Relaxed structures: Pb2Zr2N3F3

Hydrostatic pressure was applied to Pb2Zr2N3F3. The atoms and the lattice relaxed at each pressure.

Pb2Zr2N3F3 (Pmmm), at 5 GPa, relaxed in PBE (VASP):
{"group": "Pmmm", "cell": {"a": 4.066, "b": 4.209, "c": 8.662}, "sites": [["F", "1f", 0.5, 0.5, 0], ["F", "2r", 0, 0.5, 0.207], ["N", "1h", 0.5, 0.5, 0.5], ["N", "2s", 0.5, 0, 0.225], ["Pb", "1a", 0, 0, 0], ["Pb", "1c", 0, 0, 0.5], ["Zr", "2t", 0.5, 0.5, 0.2647]]}

Pb2Zr2N3F3 (Pmmm), at 10 GPa, relaxed in PBE (VASP):
{"group": "Pmmm", "cell": {"a": 4.004, "b": 4.168, "c": 8.581}, "sites": [["F", "1f", 0.5, 0.5, 0], ["F", "2r", 0, 0.5, 0.201], ["N", "1h", 0.5, 0.5, 0.5], ["N", "2s", 0.5, 0, 0.2236], ["Pb", "1a", 0, 0, 0], ["Pb", "1c", 0, 0, 0.5], ["Zr", "2t", 0.5, 0.5, 0.2643]]}

Pb2Zr2N3F3 (Pmmm), at 15 GPa, relaxed in PBE (VASP):
{"group": "Pmmm", "cell": {"a": 3.947, "b": 4.131, "c": 8.519}, "sites": [["F", "1f", 0.5, 0.5, 0], ["F", "2r", 0, 0.5, 0.1963], ["N", "1h", 0.5, 0.5, 0.5], ["N", "2s", 0.5, 0, 0.2227], ["Pb", "1a", 0, 0, 0], ["Pb", "1c", 0, 0, 0.5], ["Zr", "2t", 0.5, 0.5, 0.2642]]}
